Relaxed structures: K2BaThS4

In K2BaThS4, one S atom in 16 (next to 2 Ba, 3 K and 1 Th) was replaced by Cl, Br or Sb. All runs used one cell of 32 atoms, in which the atoms and the lattice relaxed.

K2BaThS4 (P2/m), relaxed in r2SCAN+D4:
{"group": "P2/m", "cell": {"a": 7.676, "b": 4.328, "c": 7.689, "beta": 109.02}, "sites": [["Ba", "1f", 0, 0.5, 0.5], ["K", "1a", 0, 0, 0], ["K", "1e", 0.5, 0.5, 0], ["S", "2m", 0.2743, 0, 0.715], ["S", "2n", 0.2874, 0.5, 0.2897], ["Th", "1g", 0.5, 0, 0.5]]}

Cl substituting for S (next to 2 Ba, 3 K and 1 Th) in K2BaThS4 (P2/m), 1 in 16, spin-polarized, relaxed in r2SCAN:
32
Lattice="5.1729 0 7.3278 -7.7026 8.6227 -0.0051 -7.7026 -8.6227 -0.0051" pbc="T T T"
K -3.833 -2.189 0.035
K -3.833 2.189 0.035
K -7.831 0 0.063
S -10.482 0 2.029
S -6.24 -6.513 2.126
S -2.836 -4.333 2.087
S -6.236 -2.162 2.112
S -2.829 0 2.068
S -6.236 2.162 2.112
S -2.836 4.333 2.087
S -6.24 6.513 2.126
Th -12.684 0 3.545
Ba -1.305 -2.188 3.609
Ba -1.305 2.188 3.609
Th -5.12 -4.325 3.662
Ba -8.94 -2.169 3.692
Th -5.12 0 3.658
Ba -8.94 2.169 3.692
Th -5.12 4.325 3.662
S -4.017 -6.518 5.194
S -7.4 -4.364 5.24
S -3.985 -2.162 5.199
S -7.382 0 5.247
S -3.985 2.162 5.199
S -7.4 4.364 5.24
S -4.017 6.518 5.194
Cl 0.249 0 5.339
K -2.527 -4.302 7.32
K -6.384 -2.18 7.297
K -10.224 0 7.305
K -6.384 2.18 7.297
K -2.527 4.302 7.32

Cl substituting for S (next to 2 Ba, 3 K and 1 Th) in K2BaThS4 (P2/m), 1 in 16, spin-polarized, relaxed in PBEsol:
32
Lattice="5.1088 0 7.2401 -7.6114 8.5238 -0.0021 -7.6114 -8.5238 -0.0021" pbc="T T T"
K -3.787 -2.166 0.037
K -3.787 2.166 0.037
K -7.747 0 0.069
S -10.355 0 2.014
S -2.79 0 2.044
S -6.169 -6.433 2.107
S -2.797 -4.282 2.065
S -6.166 -2.137 2.094
S -6.166 2.137 2.094
S -2.797 4.282 2.065
S -6.169 6.433 2.107
Th -12.547 0 3.516
Th -5.062 -4.273 3.622
Ba -1.289 -2.163 3.567
Th -5.06 0 3.616
Ba -1.289 2.163 3.567
Th -5.062 4.273 3.622
Ba -8.838 -2.142 3.652
Ba -8.838 2.142 3.652
S -3.969 -6.44 5.131
S -3.936 -2.136 5.133
S -3.936 2.136 5.133
S -3.969 6.44 5.131
S -7.322 -4.313 5.182
S -7.303 0 5.188
S -7.322 4.313 5.182
Cl 0.261 0 5.257
K -2.499 -4.252 7.235
K -6.31 -2.153 7.216
K -10.103 0 7.223
K -6.31 2.153 7.216
K -2.499 4.252 7.235

Cl substituting for S (next to 2 Ba, 3 K and 1 Th) in K2BaThS4 (P2/m), 1 in 16, spin-polarized, relaxed in r2SCAN+D4:
32
Lattice="5.1606 0 7.2875 -7.6779 8.5972 -0.0097 -7.6779 -8.5972 -0.0097" pbc="T T T"
K -3.821 -2.181 0.031
K -3.821 2.181 0.031
K -7.798 0 0.053
S -10.444 0 2.003
S -2.813 0 2.045
S -6.22 -6.493 2.1
S -2.82 -4.319 2.064
S -6.216 -2.155 2.086
S -6.216 2.155 2.086
S -2.82 4.319 2.064
S -6.22 6.493 2.1
Th -12.644 0 3.517
Th -5.102 -4.312 3.637
Ba -1.297 -2.18 3.588
Th -5.101 0 3.634
Ba -1.297 2.18 3.588
Th -5.102 4.312 3.637
Ba -8.91 -2.162 3.665
Ba -8.91 2.162 3.665
S -4 -6.498 5.17
S -7.379 -4.351 5.214
S -3.968 -2.155 5.175
S -7.361 0 5.221
S -3.968 2.155 5.175
S -7.379 4.351 5.214
S -4 6.498 5.17
Cl 0.245 0 5.318
K -2.516 -4.291 7.275
K -6.359 -2.173 7.251
K -10.186 0 7.256
K -6.359 2.173 7.251
K -2.516 4.291 7.275

Br substituting for S (next to 2 Ba, 3 K and 1 Th) in K2BaThS4 (P2/m), 1 in 16, spin-polarized, relaxed in r2SCAN:
32
Lattice="5.195 0 7.3622 -7.7162 8.6363 -0.0187 -7.7162 -8.6363 -0.0187" pbc="T T T"
K -7.86 0 0.049
K -3.811 -2.249 0.06
K -3.811 2.249 0.06
S -10.483 0 2.009
S -6.244 -6.53 2.126
S -2.843 -4.377 2.09
S -6.235 -2.173 2.118
S -2.826 0 2.064
S -6.235 2.173 2.118
S -2.843 4.377 2.09
S -6.244 6.53 2.126
Th -12.68 0 3.522
Ba -1.318 -2.221 3.583
Ba -1.318 2.221 3.583
Th -5.129 -4.343 3.668
Ba -8.943 -2.165 3.692
Th -5.117 0 3.653
Ba -8.943 2.165 3.692
Th -5.129 4.343 3.668
S -4.014 -6.531 5.199
S -7.412 -4.371 5.24
S -3.991 -2.172 5.191
S -7.38 0 5.246
S -3.991 2.172 5.191
S -7.412 4.371 5.24
S -4.014 6.531 5.199
Br 0.182 0 5.475
K -2.495 -4.29 7.325
K -6.384 -2.175 7.302
K -10.236 0 7.313
K -6.384 2.175 7.302
K -2.495 4.29 7.325

Br substituting for S (next to 2 Ba, 3 K and 1 Th) in K2BaThS4 (P2/m), 1 in 16, spin-polarized, relaxed in PBEsol:
32
Lattice="5.1324 0 7.2763 -7.6228 8.5364 -0.0188 -7.6228 -8.5364 -0.0188" pbc="T T T"
K -7.763 0 0.05
K -3.765 -2.225 0.06
K -3.765 2.225 0.06
S -10.348 0 1.988
S -2.784 0 2.04
S -6.169 -6.45 2.106
S -2.802 -4.327 2.066
S -6.161 -2.147 2.099
S -6.161 2.147 2.099
S -2.802 4.327 2.066
S -6.169 6.45 2.106
Ba -1.301 -2.195 3.54
Th -12.536 0 3.486
Ba -1.301 2.195 3.54
Th -5.067 -4.29 3.626
Ba -8.837 -2.138 3.649
Th -5.055 0 3.61
Ba -8.837 2.138 3.649
Th -5.067 4.29 3.626
S -3.966 -6.453 5.133
S -3.94 -2.145 5.124
S -3.94 2.145 5.124
S -3.966 6.453 5.133
S -7.331 -4.32 5.179
S -7.298 0 5.185
S -7.331 4.32 5.179
Br 0.197 0 5.396
K -2.466 -4.238 7.238
K -6.307 -2.148 7.217
K -10.112 0 7.227
K -6.307 2.148 7.217
K -2.466 4.238 7.238

Br substituting for S (next to 2 Ba, 3 K and 1 Th) in K2BaThS4 (P2/m), 1 in 16, spin-polarized, relaxed in r2SCAN+D4:
32
Lattice="5.1823 0 7.3216 -7.6914 8.6109 -0.0228 -7.6914 -8.6109 -0.0228" pbc="T T T"
K -7.83 0 0.045
K -3.798 -2.242 0.056
K -3.798 2.242 0.056
S -10.445 0 1.985
S -2.811 0 2.04
S -6.224 -6.51 2.1
S -2.826 -4.365 2.067
S -6.215 -2.165 2.093
S -6.215 2.165 2.093
S -2.826 4.365 2.067
S -6.224 6.51 2.1
Th -12.64 0 3.495
Th -5.11 -4.329 3.643
Ba -1.31 -2.213 3.56
Th -5.098 0 3.629
Ba -1.31 2.213 3.56
Th -5.11 4.329 3.643
Ba -8.913 -2.158 3.667
Ba -8.913 2.158 3.667
S -3.998 -6.511 5.176
S -7.39 -4.358 5.214
S -3.973 -2.165 5.167
S -7.358 0 5.221
S -3.973 2.165 5.167
S -7.39 4.358 5.214
S -3.998 6.511 5.176
Br 0.181 0 5.451
K -2.487 -4.279 7.281
K -6.36 -2.169 7.256
K -10.198 0 7.264
K -6.36 2.169 7.256
K -2.487 4.279 7.281

Sb substituting for S (next to 2 Ba, 3 K and 1 Th) in K2BaThS4 (P2/m), 1 in 16, spin-polarized, relaxed in r2SCAN:
32
Lattice="5.2626 0 7.4682 -7.7663 8.6774 -0.0545 -7.7663 -8.6774 -0.0545" pbc="T T T"
K -7.96 0 0.013
K -3.782 -2.312 0.091
K -3.782 2.312 0.091
S -10.529 0 2.022
S -6.239 -6.527 2.124
S -2.86 -4.431 2.12
S -2.862 0 2.095
S -2.86 4.431 2.12
S -6.239 6.527 2.124
S -6.243 -2.204 2.167
S -6.243 2.204 2.167
Th -12.804 0 3.54
Ba -1.319 -2.224 3.584
Ba -1.319 2.224 3.584
Th -5.151 -4.367 3.688
Ba -8.99 -2.171 3.684
Th -5.134 0 3.655
Ba -8.99 2.171 3.684
Th -5.151 4.367 3.688
S -4.008 -6.52 5.203
S -7.447 -4.395 5.245
S -4.049 -2.195 5.182
S -7.41 0 5.244
S -4.049 2.195 5.182
S -7.447 4.395 5.245
S -4.008 6.52 5.203
Sb 0.202 0 5.587
K -2.404 -4.237 7.357
K -6.393 -2.168 7.356
K -6.393 2.168 7.356
K -2.404 4.237 7.357
K 5.21 0 7.461

Sb substituting for S (next to 2 Ba, 3 K and 1 Th) in K2BaThS4 (P2/m), 1 in 16, spin-polarized, relaxed in PBEsol:
32
Lattice="5.1971 0 7.3746 -7.6736 8.5776 -0.051 -7.6736 -8.5776 -0.051" pbc="T T T"
K -7.852 0 0.014
K -3.739 -2.286 0.09
K -3.739 2.286 0.09
S -10.389 0 2.001
S -6.169 -6.45 2.105
S -2.82 -4.384 2.096
S -2.819 0 2.068
S -2.82 4.384 2.096
S -6.169 6.45 2.105
S -6.173 -2.177 2.151
S -6.173 2.177 2.151
Ba -1.304 -2.201 3.539
Th -12.653 0 3.498
Ba -1.304 2.201 3.539
Th -5.092 -4.318 3.646
Ba -8.884 -2.144 3.646
Th -5.072 0 3.612
Ba -8.884 2.144 3.646
Th -5.092 4.318 3.646
S -3.964 -6.448 5.135
S -3.999 -2.169 5.112
S -3.999 2.169 5.112
S -3.964 6.448 5.135
S -7.372 -4.348 5.184
S -7.33 0 5.184
S -7.372 4.348 5.184
Sb 0.199 0 5.508
K -2.378 -4.182 7.268
K -6.319 -2.141 7.269
K -6.319 2.141 7.269
K -2.378 4.182 7.268
K 5.136 0 7.369

Sb substituting for S (next to 2 Ba, 3 K and 1 Th) in K2BaThS4 (P2/m), 1 in 16, spin-polarized, relaxed in r2SCAN+D4:
32
Lattice="5.2465 0 7.4224 -7.7419 8.6526 -0.0546 -7.7419 -8.6526 -0.0546" pbc="T T T"
K -7.937 0 0.014
K -3.769 -2.308 0.087
K -3.769 2.308 0.087
S -10.494 0 2.002
S -6.222 -6.508 2.099
S -2.845 -4.422 2.097
S -6.226 -2.197 2.142
S -2.848 0 2.071
S -6.226 2.197 2.142
S -2.845 4.422 2.097
S -6.222 6.508 2.099
Th -12.766 0 3.519
Ba -1.313 -2.219 3.56
Th -5.116 0 3.629
Ba -1.313 2.219 3.56
Th -5.134 -4.354 3.665
Ba -8.961 -2.163 3.663
Ba -8.961 2.163 3.663
Th -5.134 4.354 3.665
S -3.993 -6.501 5.182
S -7.426 -4.381 5.221
S -4.032 -2.189 5.158
S -7.387 0 5.221
S -4.032 2.189 5.158
S -7.426 4.381 5.221
S -3.993 6.501 5.182
Sb 0.196 0 5.561
K -2.405 -4.229 7.315
K -6.372 -2.161 7.31
K -6.372 2.161 7.31
K -2.405 4.229 7.315
K 5.196 0 7.417
